Relaxed structures: Hg5Se4Te

A uniaxial stress strained Hg5Se4Te along [001]. Positive strain is tensile. The atoms and the rest of the lattice relaxed, so that the only stress is the imposed one.

Hg5Se4Te (I-4m2), relaxed in r2SCAN (VASP):
{"group": "I-4m2", "cell": {"a": 4.45, "c": 31.134}, "sites": [["Hg", "2a", 0, 0, 0], ["Hg", "4e", 0, 0, 0.1946], ["Hg", "4e", 0, 0, 0.4031], ["Se", "4f", 0, 0.5, 0.1456], ["Se", "4f", 0, 0.5, 0.5485], ["Te", "2d", 0, 0.5, 0.75]]}

Hg5Se4Te (I-4m2), -1% uniaxial strain along [001], relaxed in r2SCAN (VASP):
{"group": "I-4m2", "cell": {"a": 4.469, "c": 30.821}, "sites": [["Hg", "2a", 0, 0, 0], ["Hg", "4e", 0, 0, 0.1945], ["Hg", "4e", 0, 0, 0.4031], ["Se", "4f", 0, 0.5, 0.1455], ["Se", "4f", 0, 0.5, 0.5485], ["Te", "2d", 0, 0.5, 0.75]]}

Hg5Se4Te (I-4m2), -2% uniaxial strain along [001], relaxed in r2SCAN (VASP):
{"group": "I-4m2", "cell": {"a": 4.488, "c": 30.51}, "sites": [["Hg", "2a", 0, 0, 0], ["Hg", "4e", 0, 0, 0.1945], ["Hg", "4e", 0, 0, 0.4032], ["Se", "4f", 0, 0.5, 0.1454], ["Se", "4f", 0, 0.5, 0.5484], ["Te", "2d", 0, 0.5, 0.75]]}

Hg5Se4Te (I-4m2), -3% uniaxial strain along [001], relaxed in r2SCAN (VASP):
{"group": "I-4m2", "cell": {"a": 4.507, "c": 30.199}, "sites": [["Hg", "2a", 0, 0, 0], ["Hg", "4e", 0, 0, 0.1944], ["Hg", "4e", 0, 0, 0.4033], ["Se", "4f", 0, 0.5, 0.1453], ["Se", "4f", 0, 0.5, 0.5484], ["Te", "2d", 0, 0.5, 0.75]]}

Hg5Se4Te (I-4m2), -3% uniaxial strain along [001], relaxed in PBEsol (VASP):
{"group": "I-4m2", "cell": {"a": 4.469, "c": 29.971}, "sites": [["Hg", "2a", 0, 0, 0], ["Hg", "4e", 0, 0, 0.1944], ["Hg", "4e", 0, 0, 0.4031], ["Se", "4f", 0, 0.5, 0.1455], ["Se", "4f", 0, 0.5, 0.5485], ["Te", "2d", 0, 0.5, 0.75]]}

Hg5Se4Te (I-4m2), -3% uniaxial strain along [001], other dimensions held, relaxed in r2SCAN (VASP):
{"group": "I-4m2", "cell": {"a": 4.45, "c": 30.199}, "sites": [["Hg", "2a", 0, 0, 0], ["Hg", "4e", 0, 0, 0.1944], ["Hg", "4e", 0, 0, 0.4032], ["Se", "4f", 0, 0.5, 0.1454], ["Se", "4f", 0, 0.5, 0.5484], ["Te", "2d", 0, 0.5, 0.75]]}

Hg5Se4Te (I-4m2), -3% uniaxial strain along [001], other dimensions held, relaxed in PBEsol (VASP):
{"group": "I-4m2", "cell": {"a": 4.414, "c": 29.971}, "sites": [["Hg", "2a", 0, 0, 0], ["Hg", "4e", 0, 0, 0.1944], ["Hg", "4e", 0, 0, 0.4031], ["Se", "4f", 0, 0.5, 0.1455], ["Se", "4f", 0, 0.5, 0.5485], ["Te", "2d", 0, 0.5, 0.75]]}
